Relaxed structures: Ba2LaNbO6

A uniaxial stress strained Ba2LaNbO6 along [001]. Positive strain is tensile. The atoms and the rest of the lattice relaxed, so that the only stress is the imposed one.

Ba2LaNbO6 (C2/m), -1.5% uniaxial strain along [001], relaxed in PBE (Quantum ESPRESSO):
{"group": "C2/m", "cell": {"a": 10.57, "b": 6.179, "c": 6.11, "beta": 124.57}, "sites": [["Ba", "4i", 0.2495, 0, 0.2403], ["La", "2c", 0, 0, 0.5], ["Nb", "2b", 0, 0.5, 0], ["O", "4i", 0.2263, 0.5, 0.2971], ["O", "8j", 0.0397, 0.2701, 0.8122]]}

Ba2LaNbO6 (C2/m), +1.5% uniaxial strain along [001], relaxed in PBE (Quantum ESPRESSO):
{"group": "C2/m", "cell": {"a": 10.625, "b": 6.096, "c": 6.296, "beta": 125.56}, "sites": [["Ba", "4i", 0.2459, 0, 0.2395], ["La", "2c", 0, 0, 0.5], ["Nb", "2b", 0, 0.5, 0], ["O", "4i", 0.2268, 0.5, 0.299], ["O", "8j", 0.0397, 0.2671, 0.8162]]}

Ba2LaNbO6 (C2/m), +3% uniaxial strain along [001], relaxed in PBE (Quantum ESPRESSO):
{"group": "C2/m", "cell": {"a": 10.659, "b": 6.058, "c": 6.389, "beta": 126.04}, "sites": [["Ba", "4i", 0.2438, 0, 0.2388], ["La", "2c", 0, 0, 0.5], ["Nb", "2b", 0, 0.5, 0], ["O", "4i", 0.2271, 0.5, 0.2991], ["O", "8j", 0.0392, 0.2657, 0.8177]]}

Ba2LaNbO6 (C2/m), +3% uniaxial strain along [001], other dimensions held, relaxed in PBE (Quantum ESPRESSO):
{"group": "C2/m", "cell": {"a": 10.701, "b": 6.136, "c": 6.389, "beta": 125.87}, "sites": [["Ba", "4i", 0.244, 0, 0.2379], ["La", "2c", 0, 0, 0.5], ["Nb", "2b", 0, 0.5, 0], ["O", "4i", 0.2269, 0.5, 0.2965], ["O", "8j", 0.0381, 0.267, 0.8161]]}
